Relaxed structures: Ag2ClI

A uniaxial stress strained Ag2ClI along [11-20]. Positive strain is tensile. The atoms and the rest of the lattice relaxed, so that the only stress is the imposed one.

Ag2ClI (P3m1), relaxed in LDA (GPAW):
{"group": "P3m1", "cell": {"a": 4.309, "c": 6.958}, "sites": [["Ag", "1a", 0, 0, 0.8487], ["Ag", "1c", "2/3", "1/3", 0.4034], ["Cl", "1a", 0, 0, 0.4901], ["I", "1c", "2/3", "1/3", 0.0078]]}

Ag2ClI (P3m1), relaxed in r2SCAN (VASP):
{"group": "P3m1", "cell": {"a": 4.477, "c": 7.134}, "sites": [["Ag", "1a", 0, 0, 0.8529], ["Ag", "1c", "2/3", "1/3", 0.4036], ["Cl", "1a", 0, 0, 0.489], ["I", "1c", "2/3", "1/3", 0.0045]]}

Ag2ClI (P3m1), +0.5% uniaxial strain along [11-20], relaxed in PBEsol (VASP):
{"group": "Cm", "cell": {"a": 7.579, "b": 4.409, "c": 7.049, "beta": 90.06}, "sites": [["Ag", "2a", 0.0004, 0, 0.1465], ["Ag", "2a", 0.1666, 0.5, 0.6005], ["Cl", "2a", 0.001, 0, 0.5083], ["I", "2a", 0.1654, 0.5, 0.9947]]}

Ag2ClI (P3m1), +0.5% uniaxial strain along [11-20], relaxed in r2SCAN (VASP):
{"group": "Cm", "cell": {"a": 7.734, "b": 4.498, "c": 7.122, "beta": 90.1}, "sites": [["Ag", "2a", 0.0004, 0, 0.1468], ["Ag", "2a", 0.1667, 0.5, 0.596], ["Cl", "2a", 0.001, 0, 0.5114], ["I", "2a", 0.1653, 0.5, 0.9959]]}

Ag2ClI (P3m1), +0.5% uniaxial strain along [11-20], relaxed in LDA (SIESTA):
{"group": "Cm", "cell": {"a": 7.549, "b": 4.39, "c": 6.821, "beta": 90.29}, "sites": [["Ag", "2a", 0.1688, 0.5, 0.4169], ["Ag", "2a", 0.4972, 0.5, 0.8478], ["Cl", "2a", 0.0036, 0, 0.4796], ["I", "2a", 0.1636, 0.5, 0.0057]]}

Ag2ClI (P3m1), +1% uniaxial strain along [11-20], relaxed in PBEsol (VASP):
{"group": "Cm", "cell": {"a": 7.559, "b": 4.431, "c": 7.037, "beta": 90.12}, "sites": [["Ag", "2a", 0.0007, 0, 0.1461], ["Ag", "2a", 0.1665, 0.5, 0.6001], ["Cl", "2a", 0.002, 0, 0.5087], ["I", "2a", 0.1641, 0.5, 0.9951]]}

Ag2ClI (P3m1), +1% uniaxial strain along [11-20], relaxed in r2SCAN (VASP):
{"group": "Cm", "cell": {"a": 7.712, "b": 4.521, "c": 7.111, "beta": 90.2}, "sites": [["Ag", "2a", 0.0007, 0, 0.1464], ["Ag", "2a", 0.1668, 0.5, 0.5956], ["Cl", "2a", 0.0021, 0, 0.5117], ["I", "2a", 0.1638, 0.5, 0.9963]]}

Ag2ClI (P3m1), +1.5% uniaxial strain along [11-20], relaxed in PBEsol (VASP):
{"group": "Cm", "cell": {"a": 7.538, "b": 4.453, "c": 7.025, "beta": 90.18}, "sites": [["Ag", "2a", 0.001, 0, 0.1458], ["Ag", "2a", 0.1665, 0.5, 0.5996], ["Cl", "2a", 0.0031, 0, 0.5091], ["I", "2a", 0.1627, 0.5, 0.9955]]}

Ag2ClI (P3m1), +1.5% uniaxial strain along [11-20], relaxed in LDA (GPAW):
{"group": "Cm", "cell": {"a": 7.401, "b": 4.375, "c": 6.92, "beta": 90.16}, "sites": [["Ag", "2a", 0, 0, 0.1502], ["Ag", "2a", 0.1675, 0.5, 0.5951], ["Cl", "2a", 0.0042, 0, 0.5113], ["I", "2a", 0.1616, 0.5, 0.9934]]}

Ag2ClI (P3m1), +1.5% uniaxial strain along [11-20], relaxed in r2SCAN (VASP):
{"group": "Cm", "cell": {"a": 7.689, "b": 4.543, "c": 7.1, "beta": 90.29}, "sites": [["Ag", "2a", 0.0009, 0, 0.146], ["Ag", "2a", 0.167, 0.5, 0.5952], ["Cl", "2a", 0.0033, 0, 0.5121], ["I", "2a", 0.1621, 0.5, 0.9967]]}

Ag2ClI (P3m1), +1.5% uniaxial strain along [11-20], other dimensions held, relaxed in PBEsol (VASP):
{"group": "Cm", "cell": {"a": 7.599, "b": 4.453, "c": 7.061, "beta": 90.0}, "sites": [["Ag", "2a", 0.1671, 0.5, 0.399], ["Ag", "2a", 0.4999, 0.5, 0.8549], ["Cl", "2a", 0.0026, 0, 0.4919], ["I", "2a", 0.1637, 0.5, 0.0042]]}

Ag2ClI (P3m1), +1.5% uniaxial strain along [11-20], other dimensions held, relaxed in r2SCAN (VASP):
{"group": "Cm", "cell": {"a": 7.753, "b": 4.543, "c": 7.14, "beta": 90.0}, "sites": [["Ag", "2a", 0.1687, 0.5, 0.4034], ["Ag", "2a", 0.4984, 0.5, 0.8543], ["Cl", "2a", 0.0037, 0, 0.4891], ["I", "2a", 0.1625, 0.5, 0.0032]]}

Ag2ClI (P3m1), +1.5% uniaxial strain along [11-20], other dimensions held, relaxed in LDA (SIESTA) (doubtful: this method may have relaxed the cell to another structure than the given one):
{"group": "Cm", "cell": {"a": 7.566, "b": 4.433, "c": 6.844, "beta": 90.0}, "sites": [["Ag", "2a", 0.2175, 0.5, 0.411], ["Ag", "2a", 0.4475, 0.5, 0.8412], ["Cl", "2a", 0.0479, 0, 0.4886], ["I", "2a", 0.1203, 0.5, 0.0092]]}
